Relaxed structures: MgZn4SSe4

In MgZn4SSe4, every Zn atom was replaced by Cd or Hg. Each began in the structure of MgZn4SSe4, and the atoms and the lattice relaxed within its symmetry.

MgZn4SSe4 (R3m), relaxed in PBEsol (Quantum ESPRESSO):
{"group": "R3m", "cell": {"a": 3.974, "c": 49.006}, "sites": [["Mg", "3a", 0, 0, 0.3986], ["S", "3a", 0, 0, 0.9484], ["Se", "3a", 0, 0, 0.152], ["Se", "3a", 0, 0, 0.3462], ["Se", "3a", 0, 0, 0.5517], ["Se", "3a", 0, 0, 0.7523], ["Zn", "3a", 0, 0, 0.2016], ["Zn", "3a", 0, 0, 0.6015], ["Zn", "3a", 0, 0, 0.802], ["Zn", "3a", 0, 0, 0.9957]]}

MgCd4SSe4 (R3m), relaxed in PBEsol (Quantum ESPRESSO):
{"group": "R3m", "cell": {"a": 4.25, "c": 51.986}, "sites": [["Cd", "3a", 0, 0, 0.2006], ["Cd", "3a", 0, 0, 0.6025], ["Cd", "3a", 0, 0, 0.7987], ["Cd", "3a", 0, 0, 0.9988], ["Mg", "3a", 0, 0, 0.3995], ["S", "3a", 0, 0, 0.9502], ["Se", "3a", 0, 0, 0.15], ["Se", "3a", 0, 0, 0.35], ["Se", "3a", 0, 0, 0.5517], ["Se", "3a", 0, 0, 0.748]]}

MgHg4SSe4 (R3m), relaxed in PBEsol (Quantum ESPRESSO):
{"group": "R3m", "cell": {"a": 4.284, "c": 52.171}, "sites": [["Hg", "3a", 0, 0, 0.2005], ["Hg", "3a", 0, 0, 0.6029], ["Hg", "3a", 0, 0, 0.7983], ["Hg", "3a", 0, 0, 0.9992], ["Mg", "3a", 0, 0, 0.3997], ["S", "3a", 0, 0, 0.9504], ["Se", "3a", 0, 0, 0.1497], ["Se", "3a", 0, 0, 0.3503], ["Se", "3a", 0, 0, 0.5517], ["Se", "3a", 0, 0, 0.7473]]}

MgCd4SSe4 (R3m), held on the lattice of MgZn4SSe4, relaxed in r2SCAN (VASP):
{"group": "R3m", "cell": {"a": 4.0, "c": 49.193}, "sites": [["Cd", "3a", 0, 0, 0.2001], ["Cd", "3a", 0, 0, 0.6031], ["Cd", "3a", 0, 0, 0.7973], ["Cd", "3a", 0, 0, 0.9991], ["Mg", "3a", 0, 0, 0.4], ["S", "3a", 0, 0, 0.9504], ["Se", "3a", 0, 0, 0.1497], ["Se", "3a", 0, 0, 0.3513], ["Se", "3a", 0, 0, 0.5523], ["Se", "3a", 0, 0, 0.7466]]}

MgCd4SSe4 (R3m), held on the lattice of MgZn4SSe4, relaxed in PBEsol (Quantum ESPRESSO):
{"group": "R3m", "cell": {"a": 3.974, "c": 49.006}, "sites": [["Cd", "3a", 0, 0, 0.2002], ["Cd", "3a", 0, 0, 0.6031], ["Cd", "3a", 0, 0, 0.7974], ["Cd", "3a", 0, 0, 0.9989], ["Mg", "3a", 0, 0, 0.3999], ["S", "3a", 0, 0, 0.9503], ["Se", "3a", 0, 0, 0.1498], ["Se", "3a", 0, 0, 0.3511], ["Se", "3a", 0, 0, 0.5524], ["Se", "3a", 0, 0, 0.7469]]}
